Relaxed structures: ScAlN2

Films of ScAlN2 with (10-10) faces were cut to different thicknesses. Each has the bulk's composition, and bare surfaces. Indices refer to the conventional cell of the ordered crystal (R-3m). On the cubic axes of the simpler crystal in which Al and Sc aren't told apart, (10-10) is of the type {211}. The in-plane lattice was held at the bulk's, and all atoms relaxed.

The (10-10) surface of ScAlN2 (R-3m), 3.5 Å film, relaxed in LDA (VASP):
16
Lattice="14.5863 0 0 0 3.0109 0 0 0 15.6075" pbc="T T F"
N 12.577 0 6.664
Sc 4.319 1.505 6.677
N 5.639 0 6.871
N 2.024 1.505 6.858
Al 11.486 1.505 6.905
Sc 14.471 1.505 6.942
N 9.612 1.505 7.256
Al 7.71 1.505 7.652
Al 2.014 0 7.956
N 0.113 0 8.351
N 7.7 0 8.75
Sc 9.839 0 8.665
Al 12.825 0 8.702
N 4.085 1.505 8.736
Sc 5.405 0 8.931
N 11.733 1.505 8.943

The (10-10) surface of ScAlN2 (R-3m), 4.3 Å film, relaxed in LDA (VASP):
20
Lattice="14.5863 0 0 0 3.0109 0 0 0 16.4767" pbc="T T F"
Sc 8.969 0 6.329
N 7.593 1.505 6.288
Sc 5.525 1.505 6.428
N 10.581 1.505 6.736
Al 12.343 1.505 6.827
N 3.576 1.505 7.029
N 13.398 0 7.244
N 5.863 0 7.93
Al 3.912 0 8.051
Sc 0 1.505 8.238
Al 7.293 1.505 8.238
Al 10.675 0 8.426
N 8.723 0 8.547
N 1.189 0 9.232
N 11.01 1.505 9.448
Al 2.243 1.505 9.65
N 4.006 1.505 9.741
Sc 9.061 1.505 10.049
Sc 5.617 0 10.148
N 6.993 1.505 10.189

The (10-10) surface of ScAlN2 (R-3m), 5.2 Å film, relaxed in LDA (VASP):
24
Lattice="14.5863 0 0 0 3.0109 0 0 0 17.3459" pbc="T T F"
Al 12.014 1.505 6.273
N 13.006 0 6.44
N 3.747 1.505 6.644
Sc 5.695 1.505 7.052
N 7.897 1.505 7.071
Sc 9.174 0 7.322
Sc 0.127 1.505 7.301
Al 3.094 0 7.492
N 10.882 1.505 7.774
N 1.298 0 7.957
N 6.01 0 8.437
Al 12.108 0 8.402
Al 7.34 1.505 8.944
N 13.438 1.505 8.909
N 3.564 1.505 9.389
N 8.566 0 9.572
Al 1.768 1.505 9.854
Sc 4.735 0 10.045
Sc 10.274 1.505 10.024
N 11.552 0 10.275
Sc 13.753 0 10.294
N 1.115 0 10.702
N 6.443 1.505 10.906
Al 7.434 0 11.073
